Relaxed structures: Ca2Ni

In Ca2Ni, a fraction x of the Ni atoms was replaced by Cu. Every composition used one cell of 12 atoms with 4 of these sites, and the atoms and the lattice relaxed.

Ca2Ni (Pnma), relaxed in PBEsol (VASP):
{"group": "Pnma", "cell": {"a": 5.881, "b": 3.949, "c": 14.319}, "sites": [["Ca", "4c", 0.1295, 0.25, 0.8399], ["Ca", "4c", 0.1356, 0.75, 0.5867], ["Ni", "4c", 0.1028, 0.75, 0.9856]]}

Ca8CuNi3 (Pm), relaxed in PBEsol (VASP):
{"group": "Pm", "cell": {"a": 5.887, "b": 3.993, "c": 14.309, "beta": 90.06}, "sites": [["Ca", "1a", 0.1379, 0, 0.4132], ["Ca", "1a", 0.372, 0, 0.6598], ["Ca", "1a", 0.6308, 0, 0.0911], ["Ca", "1a", 0.8719, 0, 0.8355], ["Ca", "1b", 0.1316, 0.5, 0.1615], ["Ca", "1b", 0.3621, 0.5, 0.9125], ["Ca", "1b", 0.6311, 0.5, 0.3406], ["Ca", "1b", 0.8655, 0.5, 0.5863], ["Cu", "1b", 0.8895, 0.5, 0.9841], ["Ni", "1a", 0.1057, 0, 0.0153], ["Ni", "1a", 0.6023, 0, 0.4861], ["Ni", "1b", 0.3997, 0.5, 0.5139]]}

Ca4CuNi (Pmn21), relaxed in PBEsol (VASP):
{"group": "Pmn2_1", "cell": {"a": 4.046, "b": 5.901, "c": 14.26}, "sites": [["Ca", "2a", 0, 0.1197, 0.0903], ["Ca", "2a", 0, 0.3807, 0.6611], ["Ca", "2a", 0, 0.6095, 0.4126], ["Ca", "2a", 0, 0.8801, 0.8368], ["Cu", "2a", 0, 0.1397, 0.4845], ["Ni", "2a", 0, 0.6469, 0.0147]]}

Ca8Cu3Ni (Pm), relaxed in PBEsol (VASP):
{"group": "Pm", "cell": {"a": 5.942, "b": 4.074, "c": 14.276, "beta": 90.03}, "sites": [["Ca", "1a", 0.1406, 0, 0.4133], ["Ca", "1a", 0.3668, 0, 0.6598], ["Ca", "1a", 0.6299, 0, 0.0914], ["Ca", "1a", 0.8679, 0, 0.8346], ["Ca", "1b", 0.1287, 0.5, 0.1661], ["Ca", "1b", 0.3667, 0.5, 0.908], ["Ca", "1b", 0.6289, 0.5, 0.3376], ["Ca", "1b", 0.866, 0.5, 0.59], ["Cu", "1a", 0.1082, 0, 0.0159], ["Cu", "1a", 0.6085, 0, 0.4848], ["Cu", "1b", 0.8902, 0.5, 0.9842], ["Ni", "1b", 0.3976, 0.5, 0.5144]]}

Ca2Cu (Pnma), relaxed in r2SCAN (VASP):
{"group": "Pnma", "cell": {"a": 6.076, "b": 4.172, "c": 14.489}, "sites": [["Ca", "4c", 0.1325, 0.25, 0.8356], ["Ca", "4c", 0.135, 0.75, 0.5912], ["Cu", "4c", 0.1039, 0.75, 0.985]]}
